Relaxed structures: HfZrTiSe6

In a sheet of HfZrTiSe6, one Ti atom in 4 was replaced by In, Ta or Bi. All runs used one cell of 36 atoms, in which the atoms and the in-plane lattice relaxed.

A sheet of HfZrTiSe6, relaxed in PBEsol (GPAW):
36
Lattice="12.6134 0 0 -6.3067 10.9235 0 0 0 16.1571" pbc="T T F"
Se 2.128 0.067 6.509
Se 8.434 0.067 6.509
Se 5.184 1.809 6.509
Se 11.491 1.809 6.509
Se 2.148 3.585 6.509
Se 8.455 3.585 6.509
Se -1.026 5.529 6.509
Se 5.281 5.529 6.509
Se 2.031 7.271 6.509
Se 8.338 7.271 6.509
Se -1.005 9.047 6.509
Se 5.301 9.047 6.509
Hf 0 0 8.079
Hf 6.307 0 8.079
Ti 3.153 1.821 8.079
Ti 9.46 1.821 8.079
Zr 0 3.641 8.079
Zr 6.307 3.641 8.079
Hf -3.153 5.462 8.079
Hf 3.153 5.462 8.079
Ti 0 7.282 8.079
Ti 6.307 7.282 8.079
Zr -3.153 9.103 8.079
Zr 3.153 9.103 8.079
Se 4.179 0.067 9.648
Se 10.486 0.067 9.648
Se 1.122 1.809 9.648
Se 7.429 1.809 9.648
Se 4.159 3.585 9.648
Se 10.466 3.585 9.648
Se 1.026 5.529 9.648
Se 7.332 5.529 9.648
Se -2.031 7.271 9.648
Se 4.276 7.271 9.648
Se 1.005 9.047 9.648
Se 7.312 9.047 9.648

In substituting for Ti in a sheet of HfZrTiSe6, 1 in 4, relaxed in PBEsol (GPAW):
36
Lattice="12.6827 0 0 -6.3413 10.9835 0 0 0 16.1571" pbc="T T F"
Se 5.38 1.814 6.437
Se 2.08 3.753 6.437
Se -4.29 10.909 6.437
Se 8.504 0.065 6.514
Se 11.548 1.82 6.516
Se 8.522 3.607 6.516
Se -1.043 5.577 6.516
Se 5.314 5.565 6.516
Se 2.033 7.332 6.514
Se 8.375 7.292 6.516
Se -1.009 9.091 6.516
Se 5.316 9.078 6.514
In 3.171 1.831 8.079
Ti 9.512 1.839 8.079
Zr 0.007 3.657 8.079
Zr 6.334 3.657 8.079
Hf -3.171 5.492 8.079
Hf 3.171 5.506 8.079
Ti -0.007 7.318 8.079
Ti 6.348 7.318 8.079
Zr -3.171 9.161 8.079
Zr 3.171 9.153 8.079
Hf 0.012 10.976 8.079
Hf 6.329 10.976 8.079
Se 10.52 0.065 9.643
Se 7.476 1.82 9.641
Se 10.502 3.607 9.641
Se 1.027 5.565 9.641
Se 7.385 5.577 9.641
Se -2.034 7.292 9.641
Se 4.308 7.332 9.643
Se 1.025 9.078 9.643
Se 7.35 9.091 9.641
Se 0.961 1.814 9.72
Se 4.261 3.753 9.72
Se -2.051 10.909 9.72

Ta substituting for Ti in a sheet of HfZrTiSe6, 1 in 4, relaxed in PBEsol (GPAW):
36
Lattice="12.6073 0 0 -6.3037 10.9183 0 0 0 16.1571" pbc="T T F"
Se 2.118 0.059 6.492
Se 8.431 0.067 6.501
Se 5.193 1.805 6.492
Se 11.488 1.807 6.507
Se 2.144 3.595 6.492
Se 8.448 3.586 6.5
Se -1.026 5.523 6.5
Se 5.277 5.525 6.507
Se 2.03 7.268 6.501
Se 8.337 7.268 6.5
Se -1.006 9.045 6.507
Se 5.298 9.043 6.501
Ta 3.152 1.82 8.079
Ti 9.456 1.812 8.079
Zr -0.029 3.656 8.079
Zr 6.333 3.656 8.079
Hf -3.152 5.459 8.079
Hf 3.152 5.482 8.079
Ti 0.007 7.283 8.079
Ti 6.297 7.283 8.079
Zr -3.152 9.065 8.079
Zr 3.152 9.099 8.079
Hf 0.02 10.907 8.079
Hf 6.284 10.907 8.079
Se 7.423 1.807 9.65
Se 1.027 5.525 9.65
Se 7.309 9.045 9.65
Se 4.186 0.059 9.665
Se 10.48 0.067 9.657
Se 1.11 1.805 9.665
Se 4.16 3.595 9.665
Se 10.463 3.586 9.657
Se 7.33 5.523 9.657
Se -2.034 7.268 9.657
Se 4.274 7.268 9.657
Se 1.005 9.043 9.657

Bi substituting for Ti in a sheet of HfZrTiSe6, 1 in 4, relaxed in PBEsol (GPAW):
36
Lattice="12.7783 0 0 -6.3891 11.0663 0 0 0 16.1571" pbc="T T F"
Se 5.541 1.828 6.432
Se 2.036 3.884 6.432
Se -4.382 10.887 6.432
Se 8.596 0.066 6.519
Se 11.633 1.832 6.524
Se 8.61 3.636 6.521
Se -1.064 5.638 6.521
Se 5.353 5.609 6.524
Se 8.428 7.325 6.521
Se 2.034 7.411 6.519
Se 5.343 9.122 6.519
Se -1.014 9.159 6.524
Bi 3.195 1.844 8.079
Ti 9.584 1.842 8.079
Zr -0.034 3.709 8.079
Zr 6.424 3.709 8.079
Hf -3.195 5.533 8.079
Hf 3.195 5.577 8.079
Ti 0.002 7.379 8.079
Ti 6.387 7.379 8.079
Zr -3.195 9.182 8.079
Zr 3.195 9.222 8.079
Hf 0.038 11.044 8.079
Hf 6.351 11.044 8.079
Se 10.572 0.066 9.638
Se 7.534 1.832 9.633
Se 10.558 3.636 9.636
Se 1.036 5.609 9.633
Se 7.453 5.638 9.636
Se -2.038 7.325 9.636
Se 4.355 7.411 9.638
Se 1.046 9.122 9.638
Se 7.403 9.159 9.633
Se 0.848 1.828 9.725
Se 4.353 3.884 9.725
Se -2.007 10.887 9.725
